Crystal record: Li2GeO3 (P212121)

This crystal was modelled from Ag2GeO3 (P212121) by replacing Ag by Li.

Method
Structure relaxed by HSE06 in our DFT code. Relaxed separately: r2SCAN (our DFT code) and the machine-learned potential SevenNet-0.

Computing times, on virtual CPUs of a shared Intel Xeon server
Method | k-points | One run
HSE06 (our DFT code) | 4×3×2 | 2.2 min on 2 CPUs
r2SCAN (our DFT code) | 5×3×2 | 85 s on 1 CPU
r2SCAN+D3(BJ) (our DFT code) | 5×3×2 | 51 s on 1 CPU
DSH (VASP) | 3×2×1 | not given
SevenNet-0 | n/a | under 1 s on 1 CPU
One run is the wall time to compute the 24-atom cell from scratch, at fixed geometry with those k-points, plus any analysis of its bands, orbitals and charges, which differs between methods. One run of DSH (VASP) leaves out the run for its permittivity. Semilocal runs correct the energies, forces and stresses of HSE06 (our DFT code) for a coarse k-mesh, and a single run's time leaves them out.

An atom moved by 0.9 Å as the cell relaxed, so its bonds may not be those that it was built with. The HSE06 k-mesh is coarse, which can put its gap about 0.05 eV off.

Structure
{"space_group": "P212121 (No. 19)", "abc_angstrom": [4.121, 6.523, 9.899], "angles": [90, 90, 90], "sites": [["O", "4a", 0.2286, 0.0954, 0.4454], ["O", "4a", 0.3131, 0.3683, 0.2221], ["O", "4a", 0.7988, 0.1532, 0.0716], ["Ge", "4a", 0.5425, 0.3779, 0.0779], ["Li", "4a", 0.0118, 0.1242, 0.262], ["Li", "4a", 0.4074, 0.3655, 0.4126]]}

Li has 4 O at 1.93 to 2.15 Å; Ge has 4 O at 1.71 to 1.81 Å.

Properties
Property | Method and value
Band gap (eV) | HSE06 gives 5.35, r2SCAN gives 4.18
Formation energy (eV/atom) | HSE06 gives −1.932, r2SCAN gives −2.026, SevenNet-0 gives −1.920
Volume per atom (Å³) | HSE06 gives 11.09, r2SCAN gives 11.04, SevenNet-0 gives 11.55
Bulk modulus (GPa) | SevenNet-0 gives 65
Harmonic-mean electron mass (m_e) | r2SCAN gives 0.505
Shear modulus (GPa) | SevenNet-0 gives 27

The hybrid DSH in the program VASP disagrees on the band gap, giving 7.62 eV.

Stability
At 0 K, HSE06 finds no imaginary vibration at the zone centre.